Ag3CuTl4Te8 (P-4)

This crystal was built from Ag3CuIn4Te8 (P-4) by replacing In by Tl.

r2SCAN: meta-GGA DFT (VASP), gave the structure
B1WC: hybrid DFT (VASP), at the r2SCAN geometry
PBEsol: plane-wave DFT (VASP), relaxed for itself
PET-OMat-S+D3(BJ): machine-learned potential, relaxed for itself

Computing times, on virtual CPUs of a shared AMD EPYC server
Method | k-points | One run
r2SCAN (VASP) | 4×4×2 | not given
r2SCAN (GPAW) | 4×4×2 | 9.7 min on 8 CPUs
PBEsol (VASP) | 4×4×2 | not given
revTPSS (VASP) | 4×4×2 | not given
MGGAC (VASP) | 4×4×2 | not given
B1WC (VASP) | 2×2×1 | not given
PET-OMat-S+D3(BJ) | n/a | under 1 s on 1 CPU
One run is the wall time to compute the 16-atom cell from scratch, at fixed geometry with those k-points, plus any analysis of its bands, orbitals and charges, which differs between methods.

Spin-orbit coupling is left out of the properties listed below, though the crystal holds Te and Tl. B1WC is a global hybrid on the Wu-Cohen GGA, made for ferroelectric oxides. A review of the runs doubts the band gap from B1WC (VASP), as the run may have ended in a false, metastable or unconverged electronic or spin state. A review of the runs doubts the band gap from B1WC (VASP), as the k-mesh, or the interpolation on it, may be too coarse.

data_Ag3CuTl4Te8
_symmetry_space_group_name_H-M 'P-4'
_symmetry_Int_Tables_number 81
_cell_length_a 6.469
_cell_length_b 6.469
_cell_length_c 13.105
_cell_angle_alpha 90
_cell_angle_beta 90
_cell_angle_gamma 90
loop_
_atom_site_label
_atom_site_fract_x
_atom_site_fract_y
_atom_site_fract_z
Cu1 0.5 0.5 0.5
Ag1 0 0 0
Ag2 0 0.5 0.2576
Tl1 0 0 0.5
Tl2 0.5 0.5 0
Tl3 0.5 0 0.2539
Te1 0.2312 0.2502 0.1277
Te2 0.2784 0.2646 0.6166

Tl has 4 Te at 2.89 to 2.92 Å; Cu has 4 Te at 2.59 Å; Ag has 4 Te at 2.77 to 2.78 Å.

At 0 K, PET-OMat-S+D3(BJ) finds no imaginary vibration in a supercell of 64 atoms.

Band gap (eV): r2SCAN gives 0.00, B1WC gives 0.42, PBEsol gives 0.00
Formation energy (eV/atom): r2SCAN gives −0.168, PBEsol gives −0.065, PET-OMat-S+D3(BJ) gives −0.035
Volume per atom (Å³): r2SCAN gives 34.27, PBEsol gives 33.23, PET-OMat-S+D3(BJ) gives 33.67
Bulk modulus (GPa): PET-OMat-S+D3(BJ) gives 39

It has no band gap in r2SCAN.